Relaxed structures: Li2CaPbCl6

A uniaxial stress strained Li2CaPbCl6 along [0001]. Positive strain is tensile. The atoms and the rest of the lattice relaxed, so that the only stress is the imposed one.

Li2CaPbCl6 (R3), relaxed in PBEsol (VASP):
{"group": "R3", "cell": {"a": 6.727, "c": 17.85}, "sites": [["Ca", "3a", 0, 0, 0.2026], ["Cl", "9b", 0.0075, 0.3757, 0.2634], ["Cl", "9b", 0.0099, 0.6071, 0.7648], ["Li", "3a", 0, 0, 0.0026], ["Li", "3a", 0, 0, 0.503], ["Pb", "3a", 0, 0, 0.7077]]}

Li2CaPbCl6 (R3), relaxed in r2SCAN (VASP):
{"group": "R3", "cell": {"a": 6.786, "c": 18.001}, "sites": [["Ca", "3a", 0, 0, 0.2027], ["Cl", "9b", 0.0065, 0.3745, 0.2641], ["Cl", "9b", 0.0089, 0.6064, 0.7652], ["Li", "3a", 0, 0, 0.0009], ["Li", "3a", 0, 0, 0.5008], ["Pb", "3a", 0, 0, 0.7082]]}

Li2CaPbCl6 (R3), -3% uniaxial strain along [0001], relaxed in HSE06 (VASP):
{"group": "R3", "cell": {"a": 6.855, "c": 17.777}, "sites": [["Ca", "3a", 0, 0, 0.2035], ["Cl", "9b", 0.0084, 0.3742, 0.2643], ["Cl", "9b", 0.0113, 0.6105, 0.7655], ["Li", "3a", 0, 0, 0.0007], ["Li", "3a", 0, 0, 0.4993], ["Pb", "3a", 0, 0, 0.7078]]}

Li2CaPbCl6 (R3), -3% uniaxial strain along [0001], relaxed in PBEsol (VASP):
{"group": "R3", "cell": {"a": 6.775, "c": 17.315}, "sites": [["Ca", "3a", 0, 0, 0.7951], ["Cl", "9b", 0.0455, 0.3421, 0.0704], ["Cl", "9b", 0.0717, 0.7275, 0.5693], ["Li", "3a", 0, 0, 0.4978], ["Li", "3a", 0, 0, 0.9983], ["Pb", "3a", 0, 0, 0.2893]]}

Li2CaPbCl6 (R3), -3% uniaxial strain along [0001], relaxed in r2SCAN (VASP):
{"group": "R3", "cell": {"a": 6.83, "c": 17.459}, "sites": [["Ca", "3a", 0, 0, 0.7951], ["Cl", "9b", 0.045, 0.3411, 0.07], ["Cl", "9b", 0.0718, 0.7288, 0.5692], ["Li", "3a", 0, 0, 0.4989], ["Li", "3a", 0, 0, 0.999], ["Pb", "3a", 0, 0, 0.2888]]}

Li2CaPbCl6 (R3), -1.5% uniaxial strain along [0001], relaxed in HSE06 (VASP):
{"group": "R3", "cell": {"a": 6.839, "c": 18.052}, "sites": [["Ca", "3a", 0, 0, 0.7973], ["Cl", "9b", 0.0384, 0.3405, 0.0683], ["Cl", "9b", 0.0658, 0.7214, 0.567], ["Li", "3a", 0, 0, 0], ["Li", "3a", 0, 0, 0.5026], ["Pb", "3a", 0, 0, 0.2937]]}

Li2CaPbCl6 (R3), -1.5% uniaxial strain along [0001], relaxed in PBEsol (VASP):
{"group": "R3", "cell": {"a": 6.751, "c": 17.583}, "sites": [["Ca", "3a", 0, 0, 0.7963], ["Cl", "9b", 0.044, 0.3415, 0.0702], ["Cl", "9b", 0.0707, 0.727, 0.5689], ["Li", "3a", 0, 0, 0.4974], ["Li", "3a", 0, 0, 0.9978], ["Pb", "3a", 0, 0, 0.2909]]}

Li2CaPbCl6 (R3), -1.5% uniaxial strain along [0001], relaxed in r2SCAN (VASP):
{"group": "R3", "cell": {"a": 6.808, "c": 17.729}, "sites": [["Ca", "3a", 0, 0, 0.2038], ["Cl", "9b", 0.0072, 0.3765, 0.2637], ["Cl", "9b", 0.0093, 0.6054, 0.7647], ["Li", "3a", 0, 0, 0.0008], ["Li", "3a", 0, 0, 0.501], ["Pb", "3a", 0, 0, 0.7097]]}

Li2CaPbCl6 (R3), +1.5% uniaxial strain along [0001], relaxed in HSE06 (VASP):
{"group": "R3", "cell": {"a": 6.803, "c": 18.602}, "sites": [["Ca", "3a", 0, 0, 0.799], ["Cl", "9b", 0.0336, 0.3384, 0.0672], ["Cl", "9b", 0.0617, 0.7177, 0.5655], ["Li", "3a", 0, 0, 0.0013], ["Li", "3a", 0, 0, 0.5047], ["Pb", "3a", 0, 0, 0.2964]]}

Li2CaPbCl6 (R3), +1.5% uniaxial strain along [0001], relaxed in PBEsol (VASP):
{"group": "R3", "cell": {"a": 6.703, "c": 18.118}, "sites": [["Ca", "3a", 0, 0, 0.2015], ["Cl", "9b", 0.0069, 0.374, 0.2636], ["Cl", "9b", 0.0094, 0.608, 0.7652], ["Li", "3a", 0, 0, 0.0029], ["Li", "3a", 0, 0, 0.5034], ["Pb", "3a", 0, 0, 0.7063]]}

Li2CaPbCl6 (R3), +1.5% uniaxial strain along [0001], relaxed in r2SCAN (VASP):
{"group": "R3", "cell": {"a": 6.764, "c": 18.269}, "sites": [["Ca", "3a", 0, 0, 0.2017], ["Cl", "9b", 0.0059, 0.3726, 0.2644], ["Cl", "9b", 0.0085, 0.6076, 0.7657], ["Li", "3a", 0, 0, 0.0009], ["Li", "3a", 0, 0, 0.5009], ["Pb", "3a", 0, 0, 0.7068]]}

Li2CaPbCl6 (R3), +3% uniaxial strain along [0001], relaxed in HSE06 (VASP):
{"group": "R3", "cell": {"a": 6.789, "c": 18.877}, "sites": [["Ca", "3a", 0, 0, 0.2004], ["Cl", "9b", 0.004, 0.3639, 0.267], ["Cl", "9b", 0.0105, 0.6184, 0.7688], ["Li", "3a", 0, 0, 0.4935], ["Li", "3a", 0, 0, 0.9968], ["Pb", "3a", 0, 0, 0.7025]]}

Li2CaPbCl6 (R3), +3% uniaxial strain along [0001], relaxed in PBEsol (VASP):
{"group": "R3", "cell": {"a": 6.68, "c": 18.386}, "sites": [["Ca", "3a", 0, 0, 0.7995], ["Cl", "9b", 0.0389, 0.3396, 0.0695], ["Cl", "9b", 0.0665, 0.7241, 0.5677], ["Li", "3a", 0, 0, 0.4964], ["Li", "3a", 0, 0, 0.9968], ["Pb", "3a", 0, 0, 0.2951]]}

Li2CaPbCl6 (R3), +3% uniaxial strain along [0001], relaxed in r2SCAN (VASP):
{"group": "R3", "cell": {"a": 6.744, "c": 18.539}, "sites": [["Ca", "3a", 0, 0, 0.2006], ["Cl", "9b", 0.0051, 0.3706, 0.2646], ["Cl", "9b", 0.0081, 0.6091, 0.7662], ["Li", "3a", 0, 0, 0.0012], ["Li", "3a", 0, 0, 0.501], ["Pb", "3a", 0, 0, 0.7053]]}

Li2CaPbCl6 (R3), +3% uniaxial strain along [0001], other dimensions held, relaxed in HSE06 (VASP):
{"group": "R3", "cell": {"a": 6.819, "c": 18.877}, "sites": [["Ca", "3a", 0, 0, 0.7992], ["Cl", "9b", 0.0286, 0.3364, 0.0655], ["Cl", "9b", 0.0581, 0.7128, 0.5642], ["Li", "3a", 0, 0, 0.0028], ["Li", "3a", 0, 0, 0.5101], ["Pb", "3a", 0, 0, 0.2983]]}

Li2CaPbCl6 (R3), +3% uniaxial strain along [0001], other dimensions held, relaxed in PBEsol (VASP):
{"group": "R3", "cell": {"a": 6.727, "c": 18.386}, "sites": [["Ca", "3a", 0, 0, 0.7994], ["Cl", "9b", 0.038, 0.3406, 0.0692], ["Cl", "9b", 0.0652, 0.7215, 0.5673], ["Li", "3a", 0, 0, 0.4977], ["Li", "3a", 0, 0, 0.9974], ["Pb", "3a", 0, 0, 0.2954]]}

Li2CaPbCl6 (R3), +3% uniaxial strain along [0001], other dimensions held, relaxed in r2SCAN (VASP):
{"group": "R3", "cell": {"a": 6.786, "c": 18.539}, "sites": [["Ca", "3a", 0, 0, 0.201], ["Cl", "9b", 0.0055, 0.3693, 0.2651], ["Cl", "9b", 0.0095, 0.6115, 0.7666], ["Li", "3a", 0, 0, 0.001], ["Li", "3a", 0, 0, 0.4985], ["Pb", "3a", 0, 0, 0.7047]]}
